Relaxed structures from a DFT study of B on O's site in TeO2 (P41212)

They can include metastable forms and reference structures, such as a clean host or a free molecule. Learned potentials proposed many of the starting structures, and made any amorphous part.

A periodic cell (BO31Te16, charge -3), relaxed in r2SCAN:
48
Lattice="-9.6885 0 0 0 -9.6885 0 -4.8443 -4.8443 7.7035" pbc="T T T"
Te -4.744 -9.608 0.037
Te -4.678 -4.633 0.031
Te -9.568 -4.759 0.153
O -3.149 -1.202 0.369
O -3.052 -5.968 0.454
O -8.168 -6.25 0.555
O -8.024 -0.907 1.017
O -4.147 -8.456 1.406
O -4.023 -3.487 1.395
B -8.548 -9.294 1.482
O -8.909 -3.555 1.46
Te -7.297 -7.401 1.87
Te -2.535 -7.109 1.881
Te -2.453 -2.127 1.881
Te -7.231 -2.363 2.06
O -1.562 -10.073 2.157
O -10.829 -5.491 2.426
O -6.144 -5.07 2.402
O -5.967 -10.409 2.493
Te -9.818 -9.14 3.23
O -3.672 -6.379 3.151
O -3.6 -11.412 3.341
O -8.338 -6.824 3.393
O -8.141 -11.805 3.653
Te -4.949 -4.881 3.808
Te -4.89 -9.852 3.939
Te -9.78 -5.027 3.929
O -11.992 -8.425 4.406
O -11.151 -3.593 4.369
O -6.609 -8.769 4.461
O -6.555 -3.917 4.789
O -5.442 -6.374 4.905
O -5.457 -11.093 5.241
O -10.486 -6.152 5.242
Te -7.249 -12.142 5.696
Te -7.06 -7.418 5.707
Te -11.709 -12.096 5.811
O -10.211 -11.035 5.829
Te -12.205 -7.397 5.883
O -3.825 -4.226 6.028
O -8.432 -8.867 6.338
O -8.621 -4.053 6.294
O -13.278 -9.124 6.439
O -10.944 -7.934 7.206
O -5.938 -7.935 7.162
O -11.145 -13.108 7.336
O -6.107 -12.624 7.32
Te -5.057 -14.28 7.382

A periodic cell (BO31Te16, charge -1), relaxed in r2SCAN:
48
Lattice="-9.6885 0 0 0 -9.6885 0 -4.8443 -4.8443 7.7035" pbc="T T T"
Te -4.656 -9.601 0.04
Te -9.466 -4.746 0.002
Te -4.731 -4.693 0.023
O -8.102 -6.271 0.431
O -3.147 -6.082 0.512
O -3.021 -1.18 0.492
O -7.962 -0.888 0.961
O -8.871 -3.55 1.36
O -4.03 -3.542 1.397
B -8.461 -9.343 1.474
O -4.132 -8.526 1.497
Te -7.386 -7.377 1.872
Te -2.613 -7.118 1.998
Te -2.515 -2.274 1.952
Te -7.297 -2.359 2.105
O -6.205 -5.005 2.335
O -11.011 -10.319 2.426
O -11.062 -5.45 2.51
O -6.041 -10.451 2.592
O -8.787 -6.954 3.147
O -3.86 -6.517 3.257
O -8.55 -11.464 3.444
O -3.657 -11.437 3.376
Te -9.544 -9.689 3.458
Te -5.036 -4.842 3.749
Te -9.796 -5.063 3.847
Te -4.902 -9.837 3.957
O -11.538 -8.34 4.295
O -6.655 -8.634 4.353
O -11.117 -3.6 4.409
O -6.68 -3.413 4.374
O -5.807 -6.049 4.972
O -10.345 -6.088 5.322
O -5.464 -10.888 5.414
Te -11.725 -12.147 5.841
Te -7.243 -12.069 5.843
O -10.27 -10.987 5.787
Te -7.157 -7.462 5.752
Te -11.981 -7.373 5.796
O -13.48 -4.296 6.093
O -13.148 -9.101 6.311
O -8.427 -4.043 6.343
O -8.366 -9.026 6.375
O -5.88 -7.937 7.05
O -10.842 -7.901 7.224
O -6.065 -12.67 7.251
Te -5.028 -14.358 7.428
O -11.011 -13.084 7.368

A periodic cell (BO31Te16, charge +1), relaxed in r2SCAN:
48
Lattice="-9.6885 0 0 0 -9.6885 0 -4.8443 -4.8443 7.7035" pbc="T T T"
Te -4.7 -9.557 0.014
Te -4.738 -4.709 0.042
O -1.215 -2.69 0.135
O -3.188 -5.983 0.521
O -8.107 -1.509 0.649
O -3.116 -0.983 0.764
Te -9.454 -9.788 0.875
O -4.304 -8.341 1.43
O -4.135 -3.557 1.446
O -8.712 -4.037 1.505
Te -2.627 -7.119 1.917
Te -2.592 -2.343 1.921
Te -7.225 -2.562 2.021
O -5.929 -10.588 2.209
Te -7.285 -7.234 2.183
O -11.075 -5.485 2.418
O -10.505 -10.324 2.501
O -6.129 -5.682 2.675
O -8.788 -6.758 3.193
O -8.233 -11.572 3.439
O -3.578 -11.309 3.435
O -3.659 -6.665 3.41
O -6.7 -8.343 3.578
Te -4.976 -9.878 3.694
Te -9.871 -5.077 3.825
Te -4.921 -5.036 4.041
Te -9.572 -9.676 4.162
O -11.472 -3.764 4.405
O -6.574 -3.83 4.45
O -11.302 -8.732 4.568
O -5.718 -10.926 5.061
O -10.389 -6.187 5.245
O -10.025 -11.08 5.284
O -5.19 -6.167 5.488
Te -7.286 -12.231 5.634
Te -11.865 -12.164 5.714
Te -6.728 -7.481 5.946
Te -11.964 -7.444 5.852
O -3.92 -13.201 6.195
O -8.528 -9.024 6.301
O -13.297 -8.926 6.392
O -8.367 -4.114 6.374
B -4.662 -12.303 6.941
O -6.016 -12.517 7.117
O -10.951 -12.914 7.175
O -10.865 -7.891 7.32
O -13.673 -11.318 7.635
Te -4.904 -9.414 7.695

A periodic cell (BO31Te16, charge +3), relaxed in r2SCAN:
48
Lattice="-9.6885 0 0 0 -9.6885 0 -4.8443 -4.8443 7.7035" pbc="T T T"
O -8.669 -6.582 0.041
O -3.157 -6.011 0.473
O -3.134 -1.235 0.506
O -8.099 -1.461 0.644
Te -9.603 -9.891 0.816
O -4.191 -8.446 1.471
O -8.733 -3.957 1.483
O -4.176 -3.649 1.466
Te -2.644 -2.464 1.824
Te -2.615 -7.063 1.944
Te -7.272 -2.499 2.041
O -6.079 -10.398 2.379
O -10.628 -10.433 2.478
Te -7.203 -7.343 2.479
O -11.102 -5.439 2.453
O -6.22 -5.676 2.677
O -8.783 -6.765 3.218
O -3.632 -11.458 3.313
O -3.739 -6.641 3.395
O -8.343 -11.574 3.452
Te -4.848 -9.942 3.733
Te -9.911 -4.997 3.852
Te -9.607 -9.745 4.032
Te -4.94 -5.004 4.005
O -6.68 -8.156 4.192
O -11.407 -3.66 4.377
O -6.539 -3.71 4.413
O -11.295 -8.682 4.467
O -5.567 -10.876 5.188
O -10.418 -6.109 5.28
O -10.015 -10.985 5.367
O -5.427 -6.076 5.446
Te -7.206 -12.201 5.705
Te -11.823 -12.121 5.748
Te -11.957 -7.487 5.82
Te -7.142 -7.116 5.902
O -13.51 -13.275 6.244
O -13.227 -9.067 6.338
O -8.438 -8.873 6.258
O -8.315 -4.105 6.377
B -4.552 -12.397 7.018
O -10.846 -12.796 7.21
O -5.917 -12.553 7.161
O -6.078 -7.849 7.221
O -10.84 -7.92 7.275
Te -9.538 -9.543 7.641
Te -9.58 -14.326 7.692
Te -14.45 -9.571 7.687

A periodic cell (BO31Te16, charge -2, atomic moments summing to 0.7 μB), relaxed in r2SCAN:
48
Lattice="-9.6885 0 0 0 -9.6885 0 -4.8443 -4.8443 7.7035" pbc="T T T"
Te -4.689 -9.61 0.048
Te -4.73 -4.652 0.012
Te -9.515 -4.761 0.058
O -3.055 -1.168 0.449
O -8.104 -6.257 0.47
O -3.093 -5.986 0.47
O -8.014 -0.901 0.987
O -4.1 -8.463 1.43
O -8.874 -3.551 1.367
O -4.071 -3.475 1.381
B -8.49 -9.338 1.506
Te -7.317 -7.395 1.856
Te -2.575 -7.086 1.916
Te -2.501 -2.239 1.92
Te -7.257 -2.385 2.053
O -11.051 -10.283 2.309
O -6.189 -5.052 2.417
O -5.965 -10.41 2.491
O -10.933 -5.44 2.467
O -8.562 -6.893 3.249
O -3.772 -6.449 3.175
O -3.614 -11.41 3.369
Te -9.674 -9.407 3.379
O -8.267 -11.722 3.555
Te -4.991 -4.87 3.808
Te -4.902 -9.841 3.93
Te -9.795 -5.008 3.905
O -11.779 -8.357 4.332
O -6.652 -8.708 4.397
O -11.133 -3.572 4.404
O -6.58 -3.759 4.648
O -5.541 -6.281 4.968
O -5.484 -11.013 5.291
O -10.44 -6.104 5.286
Te -7.243 -12.114 5.748
Te -7.1 -7.432 5.719
Te -12.121 -7.358 5.821
Te -11.735 -12.109 5.852
O -10.269 -10.976 5.863
O -13.508 -4.22 6.097
O -13.252 -9.112 6.329
O -8.446 -8.917 6.336
O -8.534 -4.054 6.321
O -5.95 -7.966 7.124
O -10.944 -7.918 7.204
O -6.117 -12.621 7.303
Te -5.06 -14.289 7.435
O -11.081 -13.113 7.358

A periodic cell (BO31Te16, atomic moments summing to 0.7 μB), relaxed in r2SCAN:
48
Lattice="-9.6885 0 0 0 -9.6885 0 -4.8443 -4.8443 7.7035" pbc="T T T"
Te -4.692 -9.596 0.012
Te -4.683 -4.671 0.068
O -1.147 -2.65 0.124
O -3.182 -6.026 0.549
O -7.988 -1.499 0.582
O -3.132 -0.979 0.833
Te -9.176 -9.669 0.874
O -4.354 -8.346 1.419
O -8.714 -4.05 1.473
O -4.189 -3.581 1.53
Te -2.632 -7.164 1.936
Te -7.2 -2.573 2.007
Te -2.576 -2.3 2.03
Te -7.269 -7.293 2.134
O -5.924 -10.626 2.192
O -11.074 -5.524 2.425
O -6.155 -5.713 2.732
O -10.861 -10.51 2.769
O -8.799 -6.816 3.137
O -8.282 -11.569 3.371
O -3.656 -6.707 3.426
O -3.68 -11.38 3.501
O -6.702 -8.414 3.537
Te -5.017 -9.841 3.674
Te -9.823 -5.129 3.783
Te -9.667 -9.792 4.048
Te -4.915 -5.004 4.039
O -6.56 -3.777 4.419
O -11.398 -3.713 4.359
O -11.341 -8.727 4.609
O -5.841 -10.796 5.063
O -10.366 -6.199 5.217
O -9.918 -11.063 5.413
O -5.183 -6.1 5.508
Te -7.282 -12.207 5.645
Te -11.816 -12.131 5.68
Te -11.964 -7.428 5.851
O -3.952 -13.068 5.975
Te -6.747 -7.446 5.993
O -13.318 -8.906 6.382
O -8.375 -8.947 6.435
O -8.352 -4.113 6.401
B -4.637 -12.269 6.856
O -11.035 -13.029 7.142
O -5.997 -12.514 7.078
O -10.853 -7.887 7.313
O -13.672 -11.321 7.584
Te -4.934 -9.374 7.669

A periodic cell (BO31Te16, charge +2, atomic moments summing to 0.7 μB), relaxed in r2SCAN:
48
Lattice="-9.6885 0 0 0 -9.6885 0 -4.8443 -4.8443 7.7035" pbc="T T T"
Te -4.728 -4.734 0.031
O -3.168 -5.986 0.539
O -8.136 -1.514 0.648
O -3.163 -1.06 0.763
Te -9.502 -9.818 0.876
O -4.328 -8.348 1.417
O -8.743 -4.061 1.476
O -4.208 -3.603 1.496
Te -2.638 -7.145 1.931
Te -2.666 -2.414 1.947
Te -7.23 -2.54 2.02
O -5.938 -10.606 2.189
Te -7.201 -7.284 2.229
O -11.026 -5.571 2.425
O -10.536 -10.37 2.517
O -6.114 -5.681 2.655
O -8.664 -6.79 3.289
O -8.247 -11.546 3.443
O -3.669 -6.679 3.428
O -3.634 -11.459 3.456
O -6.583 -8.393 3.624
Te -4.96 -9.867 3.651
Te -9.845 -5.101 3.822
Te -4.915 -5.029 4.028
Te -9.565 -9.695 4.113
O -11.413 -3.742 4.35
O -6.519 -3.744 4.409
O -11.302 -8.736 4.533
O -5.754 -10.768 5.093
O -9.977 -11.029 5.337
O -10.372 -6.194 5.259
O -5.342 -6.126 5.475
Te -7.255 -12.2 5.638
Te -11.83 -12.154 5.67
Te -11.976 -7.478 5.83
Te -6.992 -7.215 6.017
O -13.557 -13.217 6.172
O -13.396 -8.935 6.3
O -8.469 -8.907 6.373
O -8.307 -4.126 6.379
B -4.599 -12.333 6.93
O -10.906 -12.891 7.133
O -5.958 -12.5 7.095
O -10.915 -7.958 7.312
O -13.593 -11.343 7.63
O -6.09 -7.621 7.624
Te -9.566 -14.373 7.679
Te -4.862 -9.52 7.687

A periodic cell (BO31Te16, charge +5), relaxed in r2SCAN:
48
Lattice="-9.6885 0 0 0 -9.6885 0 -4.8443 -4.8443 7.7035" pbc="T T T"
Te -4.71 -4.754 0.043
O -8.709 -6.486 0.114
O -8.142 -1.462 0.276
O -3.174 -6.07 0.492
O -3.292 -1.486 0.453
O -8.667 -3.993 1.378
O -4.134 -8.532 1.546
O -4.293 -3.784 1.609
Te -7.449 -2.444 1.875
Te -2.586 -7.081 1.971
Te -2.635 -2.435 1.962
O -11.127 -10.466 2.378
O -11.058 -5.444 2.438
O -6.284 -10.325 2.547
Te -7.024 -7.297 2.691
O -6.225 -5.555 2.898
O -8.725 -11.628 3.128
O -8.751 -6.797 3.121
O -3.787 -6.535 3.34
O -3.798 -11.547 3.354
Te -9.868 -9.887 3.643
Te -4.905 -9.951 3.769
Te -9.802 -5.066 3.787
Te -4.752 -4.807 3.888
O -11.346 -8.659 4.31
O -6.648 -8.03 4.439
O -11.367 -3.756 4.492
O -6.422 -3.587 4.459
O -10.147 -10.946 5.201
O -10.256 -6.189 5.236
O -5.542 -10.808 5.33
O -5.036 -5.833 5.529
Te -11.667 -12.086 5.738
Te -11.844 -7.507 5.734
Te -7.138 -12.15 5.772
Te -7.498 -7.185 6.125
O -13.116 -9.109 6.286
O -8.186 -8.923 6.525
O -8.165 -4.139 6.483
O -13.495 -13.523 6.979
O -10.614 -12.581 7.217
O -10.701 -7.971 7.167
O -5.922 -7.431 7.196
O -5.931 -12.515 7.272
B -14.234 -12.41 7.341
Te -4.941 -5.467 7.416
Te -14.411 -9.559 7.562
Te -9.572 -14.236 7.694

A periodic cell (BO31Te16, charge +4, atomic moments summing to 0.7 μB), relaxed in r2SCAN:
48
Lattice="-9.6885 0 0 0 -9.6885 0 -4.8443 -4.8443 7.7035" pbc="T T T"
O -8.69 -6.624 0.03
O -3.152 -5.995 0.479
O -3.073 -1.231 0.556
Te -9.838 -0.476 0.566
O -8.103 -1.267 0.729
O -8.758 -3.889 1.425
O -4.227 -3.646 1.45
O -4.221 -8.429 1.473
Te -2.695 -2.529 1.86
Te -2.631 -7.059 1.956
Te -7.299 -2.487 2.057
O -10.574 -10.374 2.383
O -6.106 -10.41 2.443
O -11.084 -5.453 2.437
Te -7.103 -7.302 2.501
O -6.21 -5.625 2.716
O -8.748 -6.81 3.15
O -3.655 -11.51 3.352
O -3.746 -6.625 3.414
O -8.401 -11.61 3.459
Te -4.845 -9.961 3.768
Te -9.895 -5.02 3.834
Te -9.578 -9.758 3.998
Te -4.92 -4.949 4.053
O -6.615 -8.12 4.224
O -11.267 -8.701 4.397
O -11.382 -3.695 4.383
O -6.523 -3.641 4.365
O -5.573 -10.854 5.247
O -10.384 -6.159 5.249
O -10.023 -10.956 5.337
O -5.458 -5.969 5.518
Te -7.218 -12.202 5.715
Te -11.822 -12.146 5.739
Te -11.917 -7.516 5.763
Te -7.185 -7.151 5.91
O -13.507 -13.3 6.213
O -13.209 -9.101 6.306
O -8.386 -8.886 6.265
O -8.298 -4.128 6.373
B -4.561 -12.441 7.006
O -5.928 -12.643 7.137
O -10.824 -12.797 7.199
O -10.819 -7.948 7.23
O -6.044 -7.809 7.222
Te -14.442 -9.596 7.647
Te -9.539 -9.567 7.617
Te -9.576 -14.314 7.691

A periodic cell (BO31Te16, charge -1), relaxed in r2SCAN:
48
Lattice="-9.6885 0 0 0 -9.6885 0 -4.8443 -4.8443 7.7035" pbc="T T T"
Te -4.957 -4.817 0.083
O -3.022 -1.214 0.505
O -3.199 -5.828 0.578
O -8.106 -1.291 0.839
Te -10.012 -0.827 0.978
O -4.05 -8.407 1.268
Te -8.434 -7.412 1.295
O -8.812 -3.819 1.394
O -4.405 -3.453 1.451
Te -2.56 -7.088 1.849
Te -2.734 -2.525 1.84
Te -7.225 -2.536 2.044
O -9.841 -9.048 2.279
O -6.072 -10.446 2.383
O -5.975 -5.629 2.453
O -11.205 -5.456 2.669
O -3.446 -11.211 3.265
O -3.653 -6.847 3.356
O -8.221 -11.788 3.558
Te -5.012 -9.815 3.798
Te -4.875 -5.113 3.805
Te -9.876 -5.101 3.966
O -8.94 -7.259 4.134
O -10.844 -3.401 4.291
Te -9.389 -9.061 4.395
O -6.514 -3.932 4.377
O -11.283 -8.5 4.548
O -6.647 -8.736 4.669
O -5.473 -11.135 5.059
O -5.286 -6.313 5.252
Te -7.159 -12.286 5.524
O -10.734 -5.81 5.498
Te -11.669 -12.005 5.697
Te -12.161 -7.36 5.843
Te -6.908 -7.254 5.84
O -10.167 -10.775 5.852
O -13.463 -8.931 6.036
O -13.496 -13.412 6.112
O -8.448 -4.222 6.179
O -8.744 -8.738 6.46
O -5.987 -12.818 7.042
B -4.641 -13.083 7.067
O -10.9 -12.944 7.157
O -11.19 -7.974 7.325
O -5.965 -7.903 7.345
Te -9.592 -14.366 7.622
O -12.579 -10.829 7.585
Te -14.228 -9.716 7.637

A periodic cell (BO31Te16, charge +5), relaxed in HSE06:
48
Lattice="-9.6885 0 0 0 -9.6885 0 -4.8443 -4.8443 7.7035" pbc="T T T"
Te -4.696 -4.74 0.045
O -8.711 -6.493 0.109
O -8.16 -1.449 0.28
O -3.183 -6.069 0.494
O -3.281 -1.497 0.455
O -8.664 -3.983 1.367
O -4.13 -8.528 1.538
O -4.288 -3.786 1.607
Te -7.474 -2.429 1.864
Te -2.603 -7.067 1.973
Te -2.647 -2.423 1.967
O -11.123 -10.47 2.366
O -11.061 -5.459 2.444
O -6.3 -10.328 2.549
Te -7.031 -7.285 2.7
O -6.222 -5.561 2.904
O -8.733 -11.617 3.112
O -8.746 -6.79 3.12
O -3.789 -6.516 3.338
O -3.797 -11.529 3.357
Te -9.885 -9.896 3.636
Te -4.933 -9.964 3.764
Te -9.822 -5.085 3.793
Te -4.758 -4.812 3.893
O -11.337 -8.661 4.31
O -6.659 -8.005 4.438
O -11.364 -3.761 4.504
O -6.402 -3.592 4.47
O -10.16 -10.947 5.187
O -10.269 -6.204 5.229
O -5.567 -10.805 5.324
O -5.017 -5.807 5.545
Te -11.645 -12.098 5.738
Te -11.83 -7.525 5.733
Te -7.12 -12.169 5.777
Te -7.473 -7.191 6.129
O -13.118 -9.106 6.282
O -8.189 -8.908 6.527
O -8.159 -4.136 6.483
O -13.497 -13.527 6.999
O -10.61 -12.599 7.21
O -10.703 -7.984 7.163
O -5.911 -7.427 7.195
O -5.928 -12.532 7.272
B -14.223 -12.419 7.338
Te -4.941 -5.461 7.421
Te -14.387 -9.565 7.564
Te -9.55 -14.232 7.691

A periodic cell (BO31Te16, charge +4, net moment 1 μB), relaxed in HSE06:
48
Lattice="-9.6885 0 0 0 -9.6885 0 -4.8443 -4.8443 7.7035" pbc="T T T"
O -8.684 -6.618 0.038
O -3.165 -5.988 0.489
O -3.083 -1.213 0.571
Te -9.841 -0.485 0.561
O -8.125 -1.285 0.721
O -8.749 -3.907 1.404
O -4.221 -3.637 1.436
O -4.214 -8.419 1.465
Te -2.709 -2.508 1.854
Te -2.645 -7.042 1.957
Te -7.33 -2.487 2.049
O -10.555 -10.366 2.371
O -6.109 -10.434 2.438
O -11.099 -5.449 2.443
Te -7.115 -7.297 2.537
O -6.203 -5.633 2.724
O -8.758 -6.802 3.167
O -3.646 -11.495 3.348
O -8.407 -11.606 3.446
O -3.753 -6.607 3.406
Te -4.853 -9.983 3.753
Te -9.926 -5.026 3.839
Te -9.576 -9.779 3.991
Te -4.928 -4.964 4.05
O -6.624 -8.105 4.249
O -11.246 -8.711 4.393
O -11.393 -3.703 4.399
O -6.51 -3.643 4.37
O -5.572 -10.848 5.234
O -10.405 -6.161 5.245
O -10.03 -10.962 5.324
O -5.473 -5.979 5.507
Te -11.824 -12.157 5.741
Te -7.181 -12.21 5.727
Te -11.902 -7.541 5.754
Te -7.176 -7.155 5.921
O -13.496 -13.285 6.238
O -13.201 -9.108 6.302
O -8.389 -8.872 6.265
O -8.29 -4.111 6.382
B -4.528 -12.431 7.019
O -5.908 -12.632 7.148
O -10.828 -12.798 7.191
O -10.821 -7.969 7.217
O -6.045 -7.816 7.222
Te -14.423 -9.602 7.634
Te -9.525 -9.559 7.609
Te -9.568 -14.288 7.689

A periodic cell (BO31Te16, charge +3), relaxed in HSE06:
48
Lattice="-9.6885 0 0 0 -9.6885 0 -4.8443 -4.8443 7.7035" pbc="T T T"
O -8.662 -6.574 0.043
O -3.166 -6.005 0.481
O -3.15 -1.224 0.518
O -8.119 -1.458 0.653
Te -9.613 -9.893 0.814
O -4.186 -8.435 1.462
O -8.725 -3.97 1.462
O -4.165 -3.645 1.452
Te -2.657 -2.448 1.817
Te -2.628 -7.048 1.943
Te -7.304 -2.493 2.035
O -6.077 -10.417 2.376
O -10.621 -10.431 2.477
Te -7.211 -7.332 2.509
O -11.112 -5.44 2.458
O -6.216 -5.687 2.688
O -8.793 -6.758 3.223
O -3.622 -11.449 3.308
O -8.351 -11.567 3.441
O -3.745 -6.626 3.386
Te -4.852 -9.965 3.717
Te -9.941 -5.005 3.859
Te -9.618 -9.768 4.024
Te -4.947 -5.013 4.005
O -6.684 -8.138 4.21
O -11.413 -3.669 4.395
O -6.524 -3.713 4.418
O -11.279 -8.692 4.473
O -5.568 -10.87 5.174
O -10.437 -6.115 5.276
O -10.021 -10.99 5.356
O -5.441 -6.078 5.438
Te -7.169 -12.213 5.717
Te -11.82 -12.128 5.749
Te -11.943 -7.51 5.82
Te -7.129 -7.123 5.907
O -13.5 -13.257 6.258
O -13.222 -9.071 6.339
O -8.439 -8.86 6.257
O -8.307 -4.091 6.384
B -4.52 -12.389 7.028
O -10.847 -12.795 7.203
O -5.898 -12.55 7.167
O -6.084 -7.866 7.216
O -10.842 -7.942 7.27
Te -9.521 -9.536 7.63
Te -9.569 -14.3 7.689
Te -14.434 -9.58 7.677

A periodic cell (BO31Te16, charge +2, net moment 1 μB), relaxed in HSE06:
48
Lattice="-9.6885 0 0 0 -9.6885 0 -4.8443 -4.8443 7.7035" pbc="T T T"
Te -4.714 -4.717 0.033
O -3.177 -5.977 0.547
O -8.152 -1.506 0.661
O -3.174 -1.06 0.76
Te -9.512 -9.819 0.886
O -4.318 -8.342 1.405
O -8.738 -4.065 1.464
O -4.199 -3.602 1.5
Te -2.654 -7.128 1.931
Te -2.688 -2.396 1.946
Te -7.247 -2.523 2.019
O -5.938 -10.619 2.185
Te -7.206 -7.282 2.247
O -11.025 -5.587 2.43
O -10.534 -10.364 2.518
O -6.121 -5.696 2.667
O -8.664 -6.784 3.293
O -8.245 -11.54 3.436
O -3.675 -6.663 3.421
O -3.638 -11.444 3.45
Te -4.981 -9.871 3.639
O -6.588 -8.4 3.607
Te -9.863 -5.115 3.824
Te -4.925 -5.036 4.03
Te -9.579 -9.719 4.107
O -11.41 -3.743 4.354
O -6.504 -3.741 4.413
O -11.285 -8.736 4.535
O -5.769 -10.759 5.079
O -9.98 -11.032 5.339
O -10.389 -6.193 5.254
O -5.361 -6.129 5.463
Te -11.818 -12.17 5.673
Te -7.222 -12.21 5.651
Te -11.961 -7.498 5.829
Te -6.987 -7.23 6.02
O -13.549 -13.208 6.187
O -13.392 -8.929 6.303
O -8.476 -8.897 6.38
O -8.295 -4.12 6.384
B -4.571 -12.327 6.933
O -10.903 -12.9 7.128
O -5.941 -12.498 7.099
O -10.918 -7.97 7.308
O -13.583 -11.34 7.63
O -6.098 -7.644 7.615
Te -9.55 -14.357 7.674
Te -4.84 -9.521 7.682

A periodic cell (BO31Te16, charge +1), relaxed in HSE06:
48
Lattice="-9.6885 0 0 0 -9.6885 0 -4.8443 -4.8443 7.7035" pbc="T T T"
Te -4.686 -9.539 0.013
Te -4.721 -4.692 0.043
O -1.235 -2.719 0.123
O -3.197 -5.974 0.53
O -8.122 -1.5 0.665
O -3.124 -0.974 0.763
Te -9.46 -9.787 0.892
O -4.296 -8.332 1.42
O -4.117 -3.55 1.442
O -8.711 -4.038 1.494
Te -2.644 -7.103 1.917
Te -2.608 -2.323 1.914
Te -7.238 -2.55 2.019
O -5.929 -10.604 2.205
Te -7.288 -7.226 2.202
O -11.077 -5.498 2.421
O -10.502 -10.317 2.506
O -6.134 -5.693 2.686
O -8.79 -6.744 3.193
O -8.229 -11.573 3.433
O -3.587 -11.293 3.424
O -3.662 -6.652 3.405
O -6.712 -8.352 3.554
Te -4.995 -9.885 3.682
Te -9.891 -5.088 3.823
Te -4.929 -5.046 4.046
Te -9.583 -9.703 4.159
O -11.474 -3.764 4.409
O -6.557 -3.834 4.458
O -11.281 -8.733 4.573
O -5.734 -10.916 5.051
O -10.405 -6.187 5.238
O -10.025 -11.087 5.288
O -5.199 -6.176 5.478
Te -7.254 -12.245 5.647
Te -11.855 -12.177 5.718
Te -11.946 -7.463 5.85
Te -6.716 -7.502 5.942
O -3.916 -13.19 6.21
O -8.537 -9.026 6.298
O -13.298 -8.916 6.397
O -8.361 -4.106 6.38
B -4.636 -12.297 6.945
O -6.001 -12.515 7.122
O -10.952 -12.921 7.172
O -10.865 -7.9 7.314
O -13.667 -11.311 7.637
Te -4.886 -9.413 7.694

A periodic cell (BO31Te16, charge -1), relaxed in HSE06:
48
Lattice="-9.6885 0 0 0 -9.6885 0 -4.8443 -4.8443 7.7035" pbc="T T T"
Te -4.646 -9.579 0.043
Te -4.717 -4.671 0.025
O -8.122 -6.272 0.438
O -3.159 -6.073 0.526
O -3.029 -1.171 0.51
O -7.966 -0.873 0.964
O -8.852 -3.55 1.344
O -4.035 -3.534 1.397
B -8.488 -9.33 1.465
O -4.131 -8.512 1.493
Te -7.417 -7.375 1.866
Te -2.629 -7.098 2.001
Te -2.532 -2.262 1.954
Te -7.31 -2.341 2.091
O -6.189 -5.028 2.342
O -11.001 -10.344 2.451
O -11.057 -5.465 2.515
O -6.055 -10.453 2.592
O -8.785 -6.955 3.151
O -3.856 -6.504 3.266
O -8.54 -11.459 3.433
O -3.663 -11.425 3.369
Te -9.535 -9.705 3.446
Te -9.804 -5.084 3.848
Te -5.048 -4.858 3.761
Te -4.921 -9.851 3.954
O -11.523 -8.33 4.289
O -6.642 -8.635 4.354
O -11.098 -3.61 4.414
O -6.675 -3.419 4.387
O -5.812 -6.054 4.979
O -10.349 -6.088 5.322
O -5.484 -10.886 5.407
Te -11.7 -12.163 5.833
Te -7.23 -12.086 5.843
O -10.278 -10.992 5.765
Te -7.134 -7.473 5.752
Te -11.962 -7.386 5.783
O -13.498 -4.296 6.106
O -13.143 -9.093 6.303
O -8.36 -9.018 6.382
O -8.428 -4.03 6.356
O -5.876 -7.951 7.048
O -10.838 -7.915 7.209
O -6.07 -12.677 7.256
Te -5.034 -14.353 7.432
O -11.001 -13.083 7.358
Te -14.29 -9.579 7.695

A periodic cell (BO31Te16, charge -2, net moment 1 μB), relaxed in HSE06:
48
Lattice="-9.6885 0 0 0 -9.6885 0 -4.8443 -4.8443 7.7035" pbc="T T T"
Te -4.708 -4.635 0.007
Te -4.678 -9.59 0.054
Te -9.495 -4.747 0.051
O -8.126 -6.258 0.478
O -3.105 -5.991 0.476
O -3.06 -1.155 0.469
O -8.02 -0.879 0.985
O -4.099 -8.457 1.435
O -8.86 -3.552 1.359
O -4.064 -3.475 1.375
B -8.513 -9.319 1.488
Te -7.359 -7.385 1.864
Te -2.59 -7.073 1.917
Te -2.511 -2.225 1.922
Te -7.272 -2.362 2.041
O -11.036 -10.31 2.337
O -6.193 -5.054 2.427
O -5.978 -10.413 2.494
O -10.935 -5.455 2.472
O -3.775 -6.441 3.171
O -8.585 -6.894 3.252
O -3.623 -11.407 3.358
Te -9.669 -9.424 3.366
O -8.254 -11.725 3.548
Te -5.01 -4.885 3.814
Te -4.918 -9.858 3.925
Te -9.812 -5.028 3.904
O -11.77 -8.344 4.32
O -6.635 -8.702 4.392
O -11.122 -3.58 4.413
O -6.57 -3.769 4.672
O -5.541 -6.286 4.975
O -5.505 -11.003 5.289
O -10.45 -6.102 5.285
Te -7.072 -7.442 5.718
Te -7.231 -12.13 5.758
O -10.28 -10.983 5.85
Te -12.098 -7.372 5.813
Te -11.714 -12.127 5.853
O -13.52 -4.219 6.103
O -13.246 -9.1 6.327
O -8.425 -8.917 6.342
O -8.532 -4.044 6.335
O -5.939 -7.978 7.118
O -10.924 -7.938 7.178
O -6.117 -12.625 7.303
Te -5.06 -14.283 7.429
O -11.069 -13.107 7.357
